Relaxed structures: InGaAl4N6

In InGaAl4N6, every N atom was replaced by P, As or Sb. Each began in the structure of InGaAl4N6, and the atoms and the lattice relaxed within its symmetry.

InGaAl4N6 (P3m1), relaxed in r2SCAN:
{"group": "P3m1", "cell": {"a": 3.182, "c": 15.567}, "sites": [["Al", "1b", "1/3", "2/3", 0.9954], ["Al", "1c", "2/3", "1/3", 0.1537], ["Al", "1c", "2/3", "1/3", 0.5109], ["Al", "1c", "2/3", "1/3", 0.8366], ["Ga", "1b", "1/3", "2/3", 0.6743], ["In", "1b", "1/3", "2/3", 0.3338], ["N", "1b", "1/3", "2/3", 0.1166], ["N", "1b", "1/3", "2/3", 0.4747], ["N", "1b", "1/3", "2/3", 0.8], ["N", "1c", "2/3", "1/3", 0.2737], ["N", "1c", "2/3", "1/3", 0.6324], ["N", "1c", "2/3", "1/3", 0.958]]}

InGaAl4N6 (P3m1), relaxed in PBEsol:
{"group": "P3m1", "cell": {"a": 3.186, "c": 15.565}, "sites": [["Al", "1b", "1/3", "2/3", 0.9953], ["Al", "1c", "2/3", "1/3", 0.1538], ["Al", "1c", "2/3", "1/3", 0.5106], ["Al", "1c", "2/3", "1/3", 0.8364], ["Ga", "1b", "1/3", "2/3", 0.6741], ["In", "1b", "1/3", "2/3", 0.3341], ["N", "1b", "1/3", "2/3", 0.1169], ["N", "1b", "1/3", "2/3", 0.4744], ["N", "1b", "1/3", "2/3", 0.7998], ["N", "1c", "2/3", "1/3", 0.2742], ["N", "1c", "2/3", "1/3", 0.6324], ["N", "1c", "2/3", "1/3", 0.958]]}

InGaAl4P6 (P3m1), relaxed in r2SCAN:
{"group": "P3m1", "cell": {"a": 3.909, "c": 19.335}, "sites": [["Al", "1b", "1/3", "2/3", 0.9976], ["Al", "1c", "2/3", "1/3", 0.1607], ["Al", "1c", "2/3", "1/3", 0.5074], ["Al", "1c", "2/3", "1/3", 0.8341], ["Ga", "1b", "1/3", "2/3", 0.6712], ["In", "1b", "1/3", "2/3", 0.3358], ["P", "1b", "1/3", "2/3", 0.1207], ["P", "1b", "1/3", "2/3", 0.4677], ["P", "1b", "1/3", "2/3", 0.7941], ["P", "1c", "2/3", "1/3", 0.2829], ["P", "1c", "2/3", "1/3", 0.6306], ["P", "1c", "2/3", "1/3", 0.9572]]}

InGaAl4P6 (P3m1), relaxed in PBEsol:
{"group": "P3m1", "cell": {"a": 3.901, "c": 19.274}, "sites": [["Al", "1b", "1/3", "2/3", 0.9976], ["Al", "1c", "2/3", "1/3", 0.1608], ["Al", "1c", "2/3", "1/3", 0.5072], ["Al", "1c", "2/3", "1/3", 0.8339], ["Ga", "1b", "1/3", "2/3", 0.671], ["In", "1b", "1/3", "2/3", 0.3359], ["P", "1b", "1/3", "2/3", 0.1209], ["P", "1b", "1/3", "2/3", 0.4676], ["P", "1b", "1/3", "2/3", 0.794], ["P", "1c", "2/3", "1/3", 0.2832], ["P", "1c", "2/3", "1/3", 0.6307], ["P", "1c", "2/3", "1/3", 0.9573]]}

InGaAl4As6 (P3m1), relaxed in r2SCAN:
{"group": "P3m1", "cell": {"a": 4.051, "c": 20.046}, "sites": [["Al", "1b", "1/3", "2/3", 0.9979], ["Al", "1c", "2/3", "1/3", 0.1611], ["Al", "1c", "2/3", "1/3", 0.5068], ["Al", "1c", "2/3", "1/3", 0.8342], ["As", "1b", "1/3", "2/3", 0.121], ["As", "1b", "1/3", "2/3", 0.4672], ["As", "1b", "1/3", "2/3", 0.7942], ["As", "1c", "2/3", "1/3", 0.2832], ["As", "1c", "2/3", "1/3", 0.6302], ["As", "1c", "2/3", "1/3", 0.9574], ["Ga", "1b", "1/3", "2/3", 0.6712], ["In", "1b", "1/3", "2/3", 0.3357]]}

InGaAl4As6 (P3m1), relaxed in PBEsol:
{"group": "P3m1", "cell": {"a": 4.047, "c": 20.002}, "sites": [["Al", "1b", "1/3", "2/3", 0.9978], ["Al", "1c", "2/3", "1/3", 0.1611], ["Al", "1c", "2/3", "1/3", 0.5067], ["Al", "1c", "2/3", "1/3", 0.8341], ["As", "1b", "1/3", "2/3", 0.1211], ["As", "1b", "1/3", "2/3", 0.4671], ["As", "1b", "1/3", "2/3", 0.7941], ["As", "1c", "2/3", "1/3", 0.2835], ["As", "1c", "2/3", "1/3", 0.6302], ["As", "1c", "2/3", "1/3", 0.9574], ["Ga", "1b", "1/3", "2/3", 0.671], ["In", "1b", "1/3", "2/3", 0.3358]]}

InGaAl4Sb6 (P3m1), relaxed in r2SCAN:
{"group": "P3m1", "cell": {"a": 4.391, "c": 21.752}, "sites": [["Al", "1b", "1/3", "2/3", 0.9983], ["Al", "1c", "2/3", "1/3", 0.1625], ["Al", "1c", "2/3", "1/3", 0.5061], ["Al", "1c", "2/3", "1/3", 0.8338], ["Ga", "1b", "1/3", "2/3", 0.6704], ["In", "1b", "1/3", "2/3", 0.3359], ["Sb", "1b", "1/3", "2/3", 0.1218], ["Sb", "1b", "1/3", "2/3", 0.4659], ["Sb", "1b", "1/3", "2/3", 0.7932], ["Sb", "1c", "2/3", "1/3", 0.2852], ["Sb", "1c", "2/3", "1/3", 0.6298], ["Sb", "1c", "2/3", "1/3", 0.9573]]}

InGaAl4Sb6 (P3m1), relaxed in PBEsol:
{"group": "P3m1", "cell": {"a": 4.375, "c": 21.651}, "sites": [["Al", "1b", "1/3", "2/3", 0.9982], ["Al", "1c", "2/3", "1/3", 0.1625], ["Al", "1c", "2/3", "1/3", 0.506], ["Al", "1c", "2/3", "1/3", 0.8337], ["Ga", "1b", "1/3", "2/3", 0.6702], ["In", "1b", "1/3", "2/3", 0.336], ["Sb", "1b", "1/3", "2/3", 0.1219], ["Sb", "1b", "1/3", "2/3", 0.4658], ["Sb", "1b", "1/3", "2/3", 0.7931], ["Sb", "1c", "2/3", "1/3", 0.2854], ["Sb", "1c", "2/3", "1/3", 0.6298], ["Sb", "1c", "2/3", "1/3", 0.9573]]}
